Ti5Fe3NiSb4 (R3m)

The starting structure is that of Ti5Fe4Sb4 (R3m), with the Fe on one of its sites replaced by Ni.

Method
VASP relaxed the atoms and the lattice in PBE, with PBE PAW potentials (Ti_pv, Fe_pv, Ni_pv, Sb), a 520 eV cutoff, Gaussian smearing of 0.1 eV and 7×7×7 k-points along the computed cell's own vectors. The spins are collinear and spin–orbit coupling is left out, so no moment has an orbital part. An atom's moment is the part within a sphere round it, so the atoms' moments needn't add up to the cell's. In a test, a search of spin orders like the one below ended with antiparallel spins for three in four known antiferromagnets, and with parallel ones for seven in eight ferromagnets.

Computing times, on virtual CPUs of a shared Intel Xeon server
Method | k-points | Work | Runs | Total CPU time
PBE (VASP) | 7×7×7 | 1 cell of 13 atoms, relaxed | 7 | 20 h
A total includes any relaxation, mostly from another method's geometry, and further runs for band edges, spin states, other properties or references, whose cells and meshes can differ.

The PBE formation energy is against the pure elements, each relaxed by the same method, and has no fitted corrections. In a test on known compounds, such values lay typically 0.05 eV per atom from measured enthalpies, and over 0.18 in one case of ten. It doesn't show whether the crystal is stable against other compounds.

Structure
The crystal is trigonal (R3m). Its 13-atom cell in fractional coordinates:
a, b, c = 4.268, 4.268, 14.062 Å; α, β, γ = 90°, 98.73°, 120°
Ti 0.1287 0.5643 0.693
Ti 0.6146 0.3073 0.922
Ti 0.1354 0.0677 0.203
Ti 0.6244 0.8122 0.4366
Ti 0.7499 0.3749 0.1248
Fe 0.4996 0.2498 0.7493
Fe 0.9999 0.9999 0.9998
Fe 0.503 0.7515 0.2546
Ni 0.0022 0.5011 0.5033
Sb 0.3613 0.6806 0.0419
Sb 0.8816 0.4408 0.3224
Sb 0.3777 0.1889 0.5666
Sb 0.8719 0.9359 0.8078

Spin moments in μB, in the same order of atoms:
PBE: 0.00 0.02 0.39 0.09 1.06 0.03 0.05 0.06 0.01 0.00 −0.01 0.00 0.00

Results
Property | Method and value
Net spin moment of the 13-atom cell | PBE gives 2.00 μB
Formation energy | PBE gives −0.421 eV/atom
Volume | PBE gives 16.80 Å³ per atom

In PBE the state given has parallel spins, and no gap or one of under 0.1 eV. Its spins started with sizes of 3 μB on Fe and 1.5 μB on Ni. The crystal was first relaxed from a start with parallel spins, and two other patterns of signs were then tried at that geometry. The first state is the one given. The nearest other had antiparallel spins that cancel, and lay 15 meV per atom of Fe or Ni above it. An order that wasn't tried may lie lower. The relaxation kept the symmetry of the atoms and their starting spins. Any distortions of under 0.02 Å were then averaged out.